Ca8ZnCuO10 (R-3m)

This crystal was derived from Mg4ZnO5 (R-3m; itself made from MgO by substitution) by replacing 50% of the Zn by Cd in an ordered pattern, then replacing Mg by Ca, then replacing Cd by Cu.

We optimised the atoms and lattice with plane-wave PBE in VASP, keeping the symmetry. For comparison we relaxed it with the machine-learned potential MACE-MPA-0.

Computing times, on virtual CPUs of a shared server
Method | k-points | One run
PBE (VASP) | 5×5×5 | 11 min on 16 CPUs
MACE-MPA-0 | n/a | 1 s on 1 CPU
One run is the wall time to compute the 20-atom cell from scratch, at fixed geometry with those k-points, plus any analysis of its bands, orbitals and charges, which differs between methods.

A machine-learned potential finds that this structure, once disturbed, distorts and gains at least 11 meV per atom. The density of states is a broadened average over interpolated bands, and can be 20% or more from the value at the Fermi level itself. PBE often misses the gap of magnetic compounds like this one. The spins were started parallel, and another order may lie lower.

Formation energy (eV/atom): PBE gives −2.505, MACE-MPA-0 gives −2.638
Spin moment per atom (μB): PBE gives 0.05
Volume per atom (Å³): PBE gives 13.22, MACE-MPA-0 gives 13.27
Density of states within 0.4 eV of E_F (states/eV per atom): PBE gives 0.14

It has no band gap in PBE, and the states at the Fermi level are mainly Cu d and O p.

At 0 K, MACE-MPA-0 finds it unstable, with imaginary vibration at the zone centre (down to 65i cm⁻¹).

data_Ca8ZnCuO10
_symmetry_space_group_name_H-M 'R-3m'
_symmetry_Int_Tables_number 166
_cell_length_a 3.373
_cell_length_b 3.373
_cell_length_c 80.511
_cell_angle_alpha 90
_cell_angle_beta 90
_cell_angle_gamma 120
loop_
_atom_site_label
_atom_site_fract_x
_atom_site_fract_y
_atom_site_fract_z
O1 0 0 0.3478
O2 0 0 0.1532
O3 0 0 0.4522
O4 0 0 0.0489
O5 0 0 0.2495
Ca1 0 0 0.3019
Ca2 0 0 0.197
Ca3 0 0 0.3997
Ca4 0 0 0.1014
Cu1 0 0 0.5
Zn1 0 0 0